LaY2RhPd2Sn3 (Amm2)

The starting structure is a calculated one from the Open Quantum Materials Database.

Method
Structure relaxed by r2SCAN in the program VASP. Also run on that structure: the hybrid HSE06 (VASP). Relaxed separately: PBEsol (VASP) and the machine-learned potential PET-OMat-S.

Computing times, on virtual CPUs of a shared AMD EPYC server
Method | k-points | One run
r2SCAN (VASP) | 8×5×5 | not given
r2SCAN (GPAW) | 8×5×5 | 5.1 min on 8 CPUs
PBEsol (VASP) | 8×5×5 | not given
HSE03 (VASP) | 8×6×6 | not given
HSE06 (VASP) | 8×6×6 | not given
PET-OMat-S | n/a | under 1 s on 1 CPU
One run is the wall time to compute the 9-atom cell from scratch, at fixed geometry with those k-points, plus any analysis of its bands, orbitals and charges, which differs between methods. HSE03 (VASP) takes its exact exchange from every second k-point along each axis. HSE06 (VASP) takes its exact exchange from every second k-point along each axis.

HSE06 tends to make a metal's bands too wide and its moments too large, so a GGA is often nearer to measurement. The density of states is a broadened average over interpolated bands, and can be 20% or more from the value at the Fermi level itself.

Properties
Formation energy (eV/atom): r2SCAN gives −0.994, PBEsol gives −0.971, PET-OMat-S gives −0.933
Volume per atom (Å³): r2SCAN gives 22.27, PBEsol gives 21.57, PET-OMat-S gives 22.51
Bulk modulus (GPa): PET-OMat-S gives 92
Density of states at E_F (states/eV per atom): r2SCAN gives 0.46, HSE06 gives 0.35, PBEsol gives 0.50

It has no band gap in r2SCAN. It has none in HSE03 or HSE06 either.

Stability
At 0 K, PET-OMat-S finds no imaginary vibration in a supercell of 18 atoms.

Structure
Orthorhombic, Amm2 (No. 38), with a = 4.056 Å, b = 13.066 Å, c = 7.564 Å
Y 4d (0, 0.2033, 0.387)
Rh 2a (0, 0, 0.584)
Pd 4e (1/2, 0.1696, 0.088)
Sn 2b (1/2, 0, 0.341), 4e (1/2, 0.3722, 0.211)
La 2a (0, 0, 0.001)